Crystal record: Ti2TaCo3 (Imma)

The starting structure is a calculated one from the Alexandria database (agm005771813).

Method
We optimised the atoms and lattice with plane-wave r2SCAN in our DFT code, keeping the symmetry. We then ran the hybrid HSE06 (our DFT code) on the result. For comparison we relaxed it with PBEsol (our DFT code).

Computing times, on virtual CPUs of a shared AMD EPYC server
Method | k-points | One run
r2SCAN (our DFT code) | 7×7×7 | 1.8 min on 1 CPU
r2SCAN (VASP) | 7×7×7 | not given
PBEsol (our DFT code) | 7×7×7 | 57 s on 1 CPU
MGGAC (VASP) | 7×7×7 | not given
r2SCAN (our DFT code, second run) | 7×7×7 | 61 s on 1 CPU
HSE06 (our DFT code) | 7×7×7 | 72 s on 12 CPUs
One run is the wall time to compute the 12-atom cell from scratch, at fixed geometry with those k-points, plus any analysis of its bands, orbitals and charges, which differs between methods.

The properties listed below are for a state with no moment on Co. HSE06 tends to make a metal's bands too wide and its moments too large, so a GGA is often nearer to measurement. The density of states is a broadened average over interpolated bands, and can be 20% or more from the value at the Fermi level itself.

Structure
The crystal is orthorhombic (Imma). Its primitive cell in POSCAR format:
Ti2TaCo3
1.0
-4.0759 0 0
0 6.5438 0
2.0379 -3.2719 -5.8867
Ti Co Ta
4 6 2
Direct
0.8417 0.5917 0.6833
0.1583 0.4083 0.3167
0.4796 0.2296 0.9593
0.5204 0.7704 0.0407
0 0.5 0
0 0 0
0.6657 0.2037 0.3314
0.3343 0.7963 0.6686
0.6657 0.6277 0.3314
0.3343 0.3723 0.6686
0.1771 0.9271 0.3542
0.8229 0.0729 0.6458

Properties
Formation energy (eV/atom): r2SCAN gives −0.222, PBEsol gives −0.347
Volume per atom (Å³): r2SCAN gives 13.08, PBEsol gives 12.87
Bulk modulus (GPa): PBEsol gives 213
Density of states within 0.4 eV of E_F (states/eV per atom): r2SCAN gives 0.77, HSE06 gives 0.37, PBEsol gives 0.88
Shear modulus (GPa): PBEsol gives 71
Debye temperature from elasticity (K): PBEsol gives 385

It has no band gap in r2SCAN. It has none in HSE06 either. The force field EAM disagrees on the shear modulus, giving 44 GPa.

Stability
At 0 K, PBEsol finds it unstable, with imaginary vibration at the zone centre (down to 37i cm⁻¹).